Computed properties of WCr2 (P63/mmc)

The starting structure is a calculated one from the Open Quantum Materials Database.

Method
The geometry is from r2SCAN (our DFT code, 500 eV cutoff) under symmetry constraints. Single-point runs followed with the hybrid HSE06 (our DFT code). Values from PBEsol (our DFT code) and the machine-learned potential PET-OMat-S follow a separate relaxation.

Computing times, on virtual CPUs of a shared AMD EPYC server
Method | k-points | One run
r2SCAN (our DFT code) | 8×8×4 | 56 s on 1 CPU
r2SCAN (VASP) | 8×8×4 | not given
PBEsol (our DFT code) | 8×8×4 | 28 s on 1 CPU
MS-B86bl (VASP) | 8×8×4 | not given
r2SCAN+rVV10 (our DFT code) | 8×8×4 | 52 s on 1 CPU
HSE06 (our DFT code) | 8×8×4 | 54 s on 8 CPUs
HISS (our DFT code) | 8×8×4 | 69 s on 8 CPUs
PET-OMat-S | n/a | under 1 s on 1 CPU
One run is the wall time to compute the 12-atom cell from scratch, at fixed geometry with those k-points, plus any analysis of its bands, orbitals and charges, which differs between methods.

The properties listed below are for a state with no moment on Cr. HSE06 tends to make a metal's bands too wide and its moments too large, so a GGA is often nearer to measurement. The density of states is a broadened average over interpolated bands, and can be 20% or more from the value at the Fermi level itself.

Structure
{"space_group": "P63/mmc (No. 194)", "abc_angstrom": [4.784, 4.784, 7.822], "angles": [90, 90, 120], "sites": [["Cr", "2a", 0, 0, 0], ["Cr", "6h", 0.3403, 0.1702, 0.25], ["W", "4f", 0.3333, 0.6667, 0.0561]]}

Stability
At 0 K, PBEsol finds no imaginary vibration at the zone centre. In r2SCAN it is unstable against its elements.

Properties
Property | r2SCAN | HSE06 | PBEsol | PET-OMat-S
Formation energy (eV/atom) | 0.281 | n/a | 0.075 | 0.072
Volume per atom (Å³) | 12.92 | n/a | 12.74 | 13.14
Bulk modulus (GPa) | n/a | n/a | 298 | 240
Density of states within 0.4 eV of E_F (states/eV per atom) | 1.22 | 0.80 | 1.31 | n/a
Shear modulus (GPa) | n/a | n/a | 87 | 56
Debye temperature from elasticity (K) | n/a | n/a | 379 | 307
Highest phonon at Γ (cm⁻¹) | n/a | n/a | 403 | 380

It has no band gap in r2SCAN, and the states at the Fermi level are mainly Cr d and W d. It has none in HSE06 or HISS either.